Relaxed structures: Co2CS

Biaxial strain was applied to Co2CS in the (010) plane. Positive strain is tensile. Indices refer to the conventional cell of the ordered crystal (Pmn21). The atoms and the rest of the lattice relaxed, so that the only stress is the imposed one.

Co2CS (Pmn21), -0.5% biaxial strain in the (010) plane, relaxed in PBE (GPAW) (doubtful):
{"group": "Pmn2_1", "cell": {"a": 2.749, "b": 6.201, "c": 5.19}, "sites": [["C", "2a", 0, 0.5613, 0.1106], ["Co", "2a", 0, 0.2137, 0.6501], ["Co", "2a", 0, 0.6039, 0.7617], ["S", "2a", 0, 0.8835, 0.4775]]}

Co2CS (Pmn21), -1% biaxial strain in the (010) plane, relaxed in PBE (GPAW) (doubtful):
{"group": "Pmn2_1", "cell": {"a": 2.735, "b": 6.231, "c": 5.164}, "sites": [["C", "2a", 0, 0.5626, 0.1107], ["Co", "2a", 0, 0.2137, 0.6498], ["Co", "2a", 0, 0.6034, 0.7606], ["S", "2a", 0, 0.8839, 0.4789]]}

Co2CS (Pmn21), -1.5% biaxial strain in the (010) plane, relaxed in PBE (GPAW) (doubtful):
{"group": "Pmn2_1", "cell": {"a": 2.721, "b": 6.265, "c": 5.138}, "sites": [["C", "2a", 0, 0.5642, 0.1108], ["Co", "2a", 0, 0.2135, 0.6496], ["Co", "2a", 0, 0.6027, 0.7592], ["S", "2a", 0, 0.8842, 0.4804]]}

Co2CS (Pmn21), -1.5% biaxial strain in the (010) plane, other dimensions held, relaxed in PBE (GPAW) (doubtful):
{"group": "Pmn2_1", "cell": {"a": 2.721, "b": 6.171, "c": 5.138}, "sites": [["C", "2a", 0, 0.5596, 0.1112], ["Co", "2a", 0, 0.2139, 0.6492], ["Co", "2a", 0, 0.6067, 0.7618], ["S", "2a", 0, 0.8844, 0.4778]]}
